Crystal record: Sc5Ru4Rh (P4/mmm)

The starting structure is a calculated one from the Alexandria database (agm003639497).

Our DFT code relaxed the cell in r2SCAN, with our DFT code's soft PAW datasets, plane waves to 500 eV, Gaussian smearing of 0.1 eV. That geometry also served for the hybrid HSE06 (our DFT code). A copy was also relaxed with PBEsol (our DFT code) and the machine-learned potential PET-MAD-S 1.6.

Computing times, on virtual CPUs of a shared AMD EPYC server
Method | k-points | One run
r2SCAN (our DFT code) | 10×10×2 | 51 s on 1 CPU
r2SCAN (VASP) | 10×10×2 | not given
PBEsol (our DFT code) | 10×10×2 | 35 s on 1 CPU
r2SCAN+SOC (our DFT code) | 10×10×2 | 57 s on 2 CPUs
HSE06 (our DFT code) | 10×10×2 | 40 s on 6 CPUs
HISS (our DFT code) | 10×10×2 | 52 s on 6 CPUs
PET-MAD-S 1.6 | n/a | under 1 s on 1 CPU
One run is the wall time to compute the 10-atom cell from scratch, at fixed geometry with those k-points, plus any analysis of its bands, orbitals and charges, which differs between methods.

HSE06 tends to make a metal's bands too wide and its moments too large, so a GGA is often nearer to measurement. The density of states is a broadened average over interpolated bands, and can be 20% or more from the value at the Fermi level itself.

{"space_group": "P4/mmm (No. 123)", "abc_angstrom": [3.193, 3.193, 16.008], "angles": [90, 90, 90], "sites": [["Sc", "1a", 0, 0, 0], ["Sc", "2g", 0, 0, 0.1996], ["Sc", "2g", 0, 0, 0.397], ["Ru", "2h", 0.5, 0.5, 0.0999], ["Ru", "2h", 0.5, 0.5, 0.3005], ["Rh", "1d", 0.5, 0.5, 0.5]]}

Property | Method and value
Formation energy (eV/atom) | r2SCAN gives −0.694, PBEsol gives −0.606, PET-MAD-S 1.6 gives −0.693
Volume per atom (Å³) | r2SCAN gives 16.32, PBEsol gives 15.92, PET-MAD-S 1.6 gives 16.33
Bulk modulus (GPa) | PBEsol gives 155, PET-MAD-S 1.6 gives 128
Density of states at E_F (states/eV per atom) | r2SCAN gives 0.68, HSE06 gives 0.45, PBEsol gives 0.79
Shear modulus (GPa) | PBEsol gives 60, PET-MAD-S 1.6 gives 58
Debye temperature from elasticity (K) | PBEsol gives 373, PET-MAD-S 1.6 gives 368
Highest phonon at Γ (cm⁻¹) | PBEsol gives 307, PET-MAD-S 1.6 gives 297

It has no band gap in r2SCAN. It has none in HSE06 or HISS either.

At 0 K, PBEsol finds no imaginary vibration at the zone centre.